Relaxed structures: Cd5SnS4Se2

In Cd5SnS4Se2, every Sn atom was replaced by Mg or Hg. Each began in the structure of Cd5SnS4Se2, and the atoms and the lattice relaxed within its symmetry.

Cd5SnS4Se2 (P-3m1), relaxed in r2SCAN+SOC:
{"group": "P-3m1", "cell": {"a": 3.956, "c": 19.33}, "sites": [["Cd", "1b", 0, 0, 0.5], ["Cd", "2d", "1/3", "2/3", 0.1693], ["Cd", "2d", "1/3", "2/3", 0.6716], ["S", "2c", 0, 0, 0.2477], ["S", "2d", "1/3", "2/3", 0.9103], ["Se", "2d", "1/3", "2/3", 0.4138], ["Sn", "1a", 0, 0, 0]]}

Cd5MgS4Se2 (P-3m1), relaxed in PBEsol:
{"group": "P-3m1", "cell": {"a": 3.845, "c": 18.905}, "sites": [["Cd", "1b", 0, 0, 0.5], ["Cd", "2d", "1/3", "2/3", 0.1584], ["Cd", "2d", "1/3", "2/3", 0.6777], ["Mg", "1a", 0, 0, 0], ["S", "2c", 0, 0, 0.2403], ["S", "2d", "1/3", "2/3", 0.924], ["Se", "2d", "1/3", "2/3", 0.4112]]}

Cd5MgS4Se2 (P-3m1), relaxed in HSE06:
{"group": "P-3m1", "cell": {"a": 3.881, "c": 19.06}, "sites": [["Cd", "1b", 0, 0, 0.5], ["Cd", "2d", "1/3", "2/3", 0.1582], ["Cd", "2d", "1/3", "2/3", 0.6773], ["Mg", "1a", 0, 0, 0], ["S", "2c", 0, 0, 0.2403], ["S", "2d", "1/3", "2/3", 0.9246], ["Se", "2d", "1/3", "2/3", 0.4113]]}

Cd5MgS4Se2 (P-3m1), relaxed in HISS:
{"group": "P-3m1", "cell": {"a": 3.869, "c": 18.993}, "sites": [["Cd", "1b", 0, 0, 0.5], ["Cd", "2d", "1/3", "2/3", 0.1585], ["Cd", "2d", "1/3", "2/3", 0.6771], ["Mg", "1a", 0, 0, 0], ["S", "2c", 0, 0, 0.2406], ["S", "2d", "1/3", "2/3", 0.9242], ["Se", "2d", "1/3", "2/3", 0.4114]]}

Cd5HgS4Se2 (P-3m1), unstable to distortion according to a learned potential, relaxed in PBEsol:
{"group": "P-3m1", "cell": {"a": 3.874, "c": 19.057}, "sites": [["Cd", "1b", 0, 0, 0.5], ["Cd", "2d", "1/3", "2/3", 0.1622], ["Cd", "2d", "1/3", "2/3", 0.6764], ["Hg", "1a", 0, 0, 0], ["S", "2c", 0, 0, 0.2448], ["S", "2d", "1/3", "2/3", 0.9163], ["Se", "2d", "1/3", "2/3", 0.4127]]}

Cd5HgS4Se2 (P-3m1), unstable to distortion according to a learned potential, relaxed in r2SCAN+SOC:
{"group": "P-3m1", "cell": {"a": 3.918, "c": 19.2}, "sites": [["Cd", "1b", 0, 0, 0.5], ["Cd", "2d", "1/3", "2/3", 0.1629], ["Cd", "2d", "1/3", "2/3", 0.6752], ["Hg", "1a", 0, 0, 0], ["S", "2c", 0, 0, 0.2445], ["S", "2d", "1/3", "2/3", 0.9167], ["Se", "2d", "1/3", "2/3", 0.4127]]}

Cd5HgS4Se2 (P-3m1), unstable to distortion according to a learned potential, relaxed in HSE06:
{"group": "P-3m1", "cell": {"a": 3.92, "c": 19.188}, "sites": [["Cd", "1b", 0, 0, 0.5], ["Cd", "2d", "1/3", "2/3", 0.1632], ["Cd", "2d", "1/3", "2/3", 0.6747], ["Hg", "1a", 0, 0, 0], ["S", "2c", 0, 0, 0.2443], ["S", "2d", "1/3", "2/3", 0.9171], ["Se", "2d", "1/3", "2/3", 0.4126]]}

Cd5HgS4Se2 (P-3m1), unstable to distortion according to a learned potential, relaxed in HISS:
{"group": "P-3m1", "cell": {"a": 3.905, "c": 19.115}, "sites": [["Cd", "1b", 0, 0, 0.5], ["Cd", "2d", "1/3", "2/3", 0.1633], ["Cd", "2d", "1/3", "2/3", 0.6746], ["Hg", "1a", 0, 0, 0], ["S", "2c", 0, 0, 0.2443], ["S", "2d", "1/3", "2/3", 0.9172], ["Se", "2d", "1/3", "2/3", 0.4126]]}
